Relaxed structures: Ni3O8

In Ni3O8, every Ni atom was replaced by Pd or Pt. Each began in the structure of Ni3O8, and the atoms and the lattice relaxed within its symmetry.

Ni3O8 (R-3), spin-polarized, not the ground state, relaxed in HSE06:
{"group": "R-3", "cell": {"a": 6.713, "c": 8.229}, "sites": [["Ni", "9d", 0, 0.5, 0.5], ["O", "6c", 0, 0, 0.0877], ["O", "18f", 0.0471, 0.4369, 0.0241]]}

Pd3O8 (R-3), relaxed in HSE06:
{"group": "R-3", "cell": {"a": 6.656, "c": 9.282}, "sites": [["O", "6c", 0, 0, 0.1301], ["O", "18f", 0.0469, 0.4334, 0.0189], ["Pd", "9d", 0, 0.5, 0.5]]}

Pt3O8 (R-3), relaxed in r2SCAN:
{"group": "R-3", "cell": {"a": 7.04, "c": 8.16}, "sites": [["O", "6c", 0, 0, 0.1563], ["O", "18f", 0.0122, 0.7376, 0.6247], ["Pt", "9d", 0, 0.5, 0.5]]}

Pt3O8 (R-3), relaxed in HSE06:
{"group": "R-3", "cell": {"a": 6.985, "c": 8.142}, "sites": [["O", "6c", 0, 0, 0.1574], ["O", "18f", 0.0074, 0.7334, 0.6274], ["Pt", "9d", 0, 0.5, 0.5]]}

Pd3O8 (R-3), held on the lattice of Ni3O8, relaxed in HSE06:
{"group": "R-3", "cell": {"a": 6.713, "c": 8.229}, "sites": [["O", "6c", 0, 0, 0.1418], ["O", "18f", 0.0511, 0.4417, 0.0288], ["Pd", "9d", 0, 0.5, 0.5]]}
